Relaxed structures: BaF2

In BaF2, every Ba atom was replaced by Ca or Sr. Each began in the structure of BaF2, and the atoms and the lattice relaxed within its symmetry.

BaF2 (Fm-3m), relaxed in PBEsol (VASP):
{"group": "Fm-3m", "cell": {"a": 6.131}, "sites": [["Ba", "4a", 0, 0, 0], ["F", "8c", 0.25, 0.25, 0.25]]}

BaF2 (Fm-3m), relaxed in PBE+D3 (CP2K):
{"group": "Fm-3m", "cell": {"a": 6.279}, "sites": [["Ba", "4a", 0, 0, 0], ["F", "8c", 0.25, 0.25, 0.25]]}

CaF2 (Fm-3m), relaxed in PBE (GPAW):
{"group": "Fm-3m", "cell": {"a": 5.501}, "sites": [["Ca", "4a", 0, 0, 0], ["F", "8c", 0.25, 0.25, 0.25]]}

CaF2 (Fm-3m), relaxed in r2SCAN (GPAW):
{"group": "Fm-3m", "cell": {"a": 5.43}, "sites": [["Ca", "4a", 0, 0, 0], ["F", "8c", 0.25, 0.25, 0.25]]}

CaF2 (Fm-3m), relaxed in PBE+D3 (CP2K):
{"group": "Fm-3m", "cell": {"a": 5.508}, "sites": [["Ca", "4a", 0, 0, 0], ["F", "8c", 0.25, 0.25, 0.25]]}

SrF2 (Fm-3m), relaxed in r2SCAN (GPAW):
{"group": "Fm-3m", "cell": {"a": 5.779}, "sites": [["F", "8c", 0.25, 0.25, 0.25], ["Sr", "4a", 0, 0, 0]]}

SrF2 (Fm-3m), relaxed in PBE+D3 (CP2K):
{"group": "Fm-3m", "cell": {"a": 5.862}, "sites": [["F", "8c", 0.25, 0.25, 0.25], ["Sr", "4a", 0, 0, 0]]}

SrF2 (Fm-3m), held on the lattice of BaF2, relaxed in PBEsol (VASP):
{"group": "Fm-3m", "cell": {"a": 6.131}, "sites": [["F", "8c", 0.25, 0.25, 0.25], ["Sr", "4a", 0, 0, 0]]}

SrF2 (Fm-3m), held on the lattice of BaF2, relaxed in PBE (GPAW):
{"group": "Fm-3m", "cell": {"a": 6.254}, "sites": [["F", "8c", 0.25, 0.25, 0.25], ["Sr", "4a", 0, 0, 0]]}

SrF2 (Fm-3m), held on the lattice of BaF2, relaxed in r2SCAN (GPAW):
{"group": "Fm-3m", "cell": {"a": 6.199}, "sites": [["F", "8c", 0.25, 0.25, 0.25], ["Sr", "4a", 0, 0, 0]]}

SrF2 (Fm-3m), held on the lattice of BaF2, relaxed in PBE+D3 (CP2K):
{"group": "Fm-3m", "cell": {"a": 6.279}, "sites": [["F", "8c", 0.25, 0.25, 0.25], ["Sr", "4a", 0, 0, 0]]}
